Relaxed structures: Bi

In pure Bi, one Bi atom in 32 was replaced by Ge, Ag or Sb. All runs used one cell of 32 atoms, in which the atoms and the lattice relaxed.

Ge substituting for Bi in Bi (R-3m), 1 in 32, relaxed in r2SCAN (our DFT code):
{"group": "R3m", "cell": {"a": 17.951, "c": 12.546}, "sites": [["Bi", "3a", 0, 0, 0.2322], ["Bi", "9b", 0.0766, 0.1533, 0.8894], ["Bi", "9b", 0.0833, 0.1665, 0.4362], ["Bi", "9b", 0.1647, 0.0823, 0.5679], ["Bi", "9b", 0.167, 0.334, 0.5646], ["Bi", "9b", 0.1672, 0.0836, 0.103], ["Bi", "9b", 0.1673, 0.3345, 0.1037], ["Bi", "18c", 0.0004, 0.2482, 0.7691], ["Bi", "18c", 0.0825, 0.4154, 0.8988], ["Ge", "3a", 0, 0, 0.7663]]}

Ge substituting for Bi in Bi (R-3m), 1 in 32, relaxed in PBEsol (our DFT code):
{"group": "R3m", "cell": {"a": 17.976, "c": 11.659}, "sites": [["Bi", "3a", 0, 0, 0.2383], ["Bi", "9b", 0.076, 0.152, 0.8941], ["Bi", "9b", 0.0834, 0.1668, 0.43], ["Bi", "9b", 0.1643, 0.0822, 0.5732], ["Bi", "9b", 0.1668, 0.3337, 0.5711], ["Bi", "9b", 0.1674, 0.3348, 0.0966], ["Bi", "9b", 0.1674, 0.0837, 0.0982], ["Bi", "18c", 0.0005, 0.2514, 0.2379], ["Bi", "18c", 0.0007, 0.2484, 0.7647], ["Ge", "3a", 0, 0, 0.757]]}

Ge substituting for Bi in Bi (R-3m), 1 in 32, relaxed in HSE06 (our DFT code):
{"group": "R3m", "cell": {"a": 17.875, "c": 12.39}, "sites": [["Bi", "3a", 0, 0, 0.2328], ["Bi", "9b", 0.0766, 0.1532, 0.89], ["Bi", "9b", 0.0833, 0.1665, 0.4356], ["Bi", "9b", 0.1647, 0.0823, 0.5684], ["Bi", "9b", 0.167, 0.334, 0.5651], ["Bi", "9b", 0.1672, 0.3345, 0.103], ["Bi", "9b", 0.1673, 0.0836, 0.1025], ["Bi", "18c", 0.0005, 0.2483, 0.7688], ["Bi", "18c", 0.0825, 0.4155, 0.8995], ["Ge", "3a", 0, 0, 0.7641]]}

Ge substituting for Bi in Bi (R-3m), 1 in 32, relaxed in HISS (our DFT code):
{"group": "R3m", "cell": {"a": 17.796, "c": 12.49}, "sites": [["Bi", "3a", 0, 0, 0.2314], ["Bi", "9b", 0.0769, 0.1538, 0.8892], ["Bi", "9b", 0.0832, 0.1665, 0.4369], ["Bi", "9b", 0.1649, 0.0824, 0.5671], ["Bi", "9b", 0.167, 0.334, 0.5639], ["Bi", "9b", 0.1671, 0.3343, 0.1041], ["Bi", "9b", 0.1672, 0.0836, 0.1034], ["Bi", "18c", 0.0004, 0.2482, 0.7699], ["Bi", "18c", 0.0826, 0.4154, 0.8981], ["Ge", "3a", 0, 0, 0.7669]]}

Ge substituting for Bi in Bi (R-3m), 1 in 32, relaxed in LDA (CP2K):
{"group": "R3m", "cell": {"a": 17.803, "c": 11.7}, "sites": [["Bi", "3a", 0, 0, 0.2358], ["Bi", "9b", 0.0766, 0.1531, 0.8934], ["Bi", "9b", 0.0832, 0.1665, 0.4319], ["Bi", "9b", 0.1646, 0.0823, 0.5716], ["Bi", "9b", 0.1669, 0.3337, 0.5686], ["Bi", "9b", 0.1673, 0.3345, 0.0985], ["Bi", "9b", 0.1676, 0.0838, 0.0995], ["Bi", "18c", 0.0003, 0.2511, 0.2362], ["Bi", "18c", 0.0008, 0.2485, 0.7661], ["Ge", "3a", 0, 0, 0.7603]]}

Ag substituting for Bi in Bi (R-3m), 1 in 32, relaxed in r2SCAN (our DFT code):
{"group": "R3m", "cell": {"a": 18.015, "c": 12.281}, "sites": [["Ag", "3a", 0, 0, 0.7572], ["Bi", "3a", 0, 0, 0.2342], ["Bi", "9b", 0.0016, 0.5008, 0.7661], ["Bi", "9b", 0.078, 0.156, 0.889], ["Bi", "9b", 0.0832, 0.1665, 0.4362], ["Bi", "9b", 0.165, 0.0825, 0.5703], ["Bi", "9b", 0.1662, 0.0831, 0.1013], ["Bi", "9b", 0.167, 0.334, 0.5665], ["Bi", "18c", 0.0006, 0.2497, 0.2339], ["Bi", "18c", 0.0017, 0.2504, 0.7694]]}

Ag substituting for Bi in Bi (R-3m), 1 in 32, relaxed in PBEsol (our DFT code):
{"group": "R3m", "cell": {"a": 18.006, "c": 11.434}, "sites": [["Ag", "3a", 0, 0, 0.7362], ["Bi", "3a", 0, 0, 0.2423], ["Bi", "9b", 0.0017, 0.5009, 0.757], ["Bi", "9b", 0.0747, 0.1493, 0.8916], ["Bi", "9b", 0.083, 0.1659, 0.4305], ["Bi", "9b", 0.1628, 0.0814, 0.5808], ["Bi", "9b", 0.1662, 0.0831, 0.0954], ["Bi", "9b", 0.1667, 0.3335, 0.5745], ["Bi", "18c", 0.0016, 0.2504, 0.7642], ["Bi", "18c", 0.0022, 0.2508, 0.2412]]}

Ag substituting for Bi in Bi (R-3m), 1 in 32, relaxed in HSE06 (our DFT code):
{"group": "R3m", "cell": {"a": 17.932, "c": 12.168}, "sites": [["Ag", "3a", 0, 0, 0.7566], ["Bi", "3a", 0, 0, 0.2349], ["Bi", "9b", 0.0031, 0.5016, 0.7638], ["Bi", "9b", 0.0786, 0.1572, 0.8914], ["Bi", "9b", 0.0833, 0.1665, 0.4357], ["Bi", "9b", 0.1662, 0.0831, 0.5692], ["Bi", "9b", 0.1664, 0.0832, 0.1016], ["Bi", "9b", 0.167, 0.3339, 0.567], ["Bi", "18c", 0.001, 0.25, 0.2343], ["Bi", "18c", 0.0018, 0.2504, 0.7694]]}

Ag substituting for Bi in Bi (R-3m), 1 in 32, relaxed in HISS (our DFT code):
{"group": "R3m", "cell": {"a": 17.846, "c": 12.32}, "sites": [["Ag", "3a", 0, 0, 0.7641], ["Bi", "3a", 0, 0, 0.2324], ["Bi", "9b", 0.0025, 0.5013, 0.7657], ["Bi", "9b", 0.0798, 0.1595, 0.8911], ["Bi", "9b", 0.0833, 0.1666, 0.4369], ["Bi", "9b", 0.1661, 0.0831, 0.5673], ["Bi", "9b", 0.1663, 0.0831, 0.1024], ["Bi", "9b", 0.167, 0.334, 0.5652], ["Bi", "18c", 0.0008, 0.2498, 0.2322], ["Bi", "18c", 0.0017, 0.2505, 0.7707]]}

Ag substituting for Bi in Bi (R-3m), 1 in 32, relaxed in LDA (CP2K):
{"group": "R3m", "cell": {"a": 17.838, "c": 11.493}, "sites": [["Ag", "3a", 0, 0, 0.7424], ["Bi", "3a", 0, 0, 0.2388], ["Bi", "9b", 0.0016, 0.5008, 0.7611], ["Bi", "9b", 0.0763, 0.1526, 0.8909], ["Bi", "9b", 0.0829, 0.1657, 0.4325], ["Bi", "9b", 0.162, 0.081, 0.5787], ["Bi", "9b", 0.1663, 0.0832, 0.0971], ["Bi", "9b", 0.1667, 0.3334, 0.5711], ["Bi", "18c", 0.0013, 0.2502, 0.2386], ["Bi", "18c", 0.0017, 0.2507, 0.7656]]}

Sb substituting for Bi in Bi (R-3m), 1 in 32, relaxed in r2SCAN (our DFT code):
{"group": "R3m", "cell": {"a": 18.116, "c": 12.379}, "sites": [["Bi", "3a", 0, 0, 0.232], ["Bi", "9b", 0.0817, 0.1634, 0.8959], ["Bi", "9b", 0.0833, 0.1665, 0.4356], ["Bi", "9b", 0.1663, 0.0831, 0.566], ["Bi", "9b", 0.1667, 0.3334, 0.5647], ["Bi", "9b", 0.1668, 0.0834, 0.1023], ["Bi", "9b", 0.167, 0.334, 0.1023], ["Bi", "18c", 0.0831, 0.4162, 0.8982], ["Bi", "18c", 0.0838, 0.417, 0.4347], ["Sb", "3a", 0, 0, 0.7708]]}

Sb substituting for Bi in Bi (R-3m), 1 in 32, relaxed in PBEsol (our DFT code):
{"group": "R3m", "cell": {"a": 18.069, "c": 11.702}, "sites": [["Bi", "3a", 0, 0, 0.2366], ["Bi", "9b", 0.0816, 0.1632, 0.9003], ["Bi", "9b", 0.0833, 0.1666, 0.4308], ["Bi", "9b", 0.1658, 0.0829, 0.5705], ["Bi", "9b", 0.1667, 0.3333, 0.5696], ["Bi", "9b", 0.1668, 0.0834, 0.0977], ["Bi", "9b", 0.1672, 0.3344, 0.0976], ["Bi", "18c", 0, 0.2503, 0.2359], ["Bi", "18c", 0.0838, 0.417, 0.4305], ["Sb", "3a", 0, 0, 0.7654]]}

Sb substituting for Bi in Bi (R-3m), 1 in 32, relaxed in HSE06 (our DFT code):
{"group": "R3m", "cell": {"a": 18.032, "c": 12.249}, "sites": [["Bi", "3a", 0, 0, 0.2325], ["Bi", "9b", 0.0817, 0.1633, 0.8963], ["Bi", "9b", 0.0833, 0.1665, 0.435], ["Bi", "9b", 0.1661, 0.0831, 0.5665], ["Bi", "9b", 0.1667, 0.3334, 0.5652], ["Bi", "9b", 0.1668, 0.0834, 0.1018], ["Bi", "9b", 0.1671, 0.3341, 0.1019], ["Bi", "18c", 0.0831, 0.4162, 0.8987], ["Bi", "18c", 0.0838, 0.417, 0.4342], ["Sb", "3a", 0, 0, 0.7699]]}

Sb substituting for Bi in Bi (R-3m), 1 in 32, relaxed in HISS (our DFT code):
{"group": "R3m", "cell": {"a": 17.953, "c": 12.337}, "sites": [["Bi", "3a", 0, 0, 0.2313], ["Bi", "9b", 0.0817, 0.1634, 0.8953], ["Bi", "9b", 0.0833, 0.1665, 0.4362], ["Bi", "9b", 0.1663, 0.0831, 0.5653], ["Bi", "9b", 0.1667, 0.3334, 0.5641], ["Bi", "9b", 0.1668, 0.0834, 0.1029], ["Bi", "9b", 0.167, 0.334, 0.1029], ["Bi", "18c", 0.0831, 0.4162, 0.8976], ["Bi", "18c", 0.0839, 0.417, 0.4353], ["Sb", "3a", 0, 0, 0.7716]]}

Sb substituting for Bi in Bi (R-3m), 1 in 32, relaxed in LDA (CP2K):
{"group": "R3m", "cell": {"a": 17.904, "c": 11.729}, "sites": [["Bi", "3a", 0, 0, 0.2349], ["Bi", "9b", 0.0818, 0.1636, 0.8991], ["Bi", "9b", 0.0833, 0.1666, 0.4324], ["Bi", "9b", 0.166, 0.083, 0.5688], ["Bi", "9b", 0.1667, 0.3334, 0.5678], ["Bi", "9b", 0.1668, 0.0834, 0.0992], ["Bi", "9b", 0.1671, 0.3341, 0.0993], ["Bi", "18c", 0.0831, 0.4163, 0.9011], ["Bi", "18c", 0.0837, 0.417, 0.432], ["Sb", "3a", 0, 0, 0.7668]]}
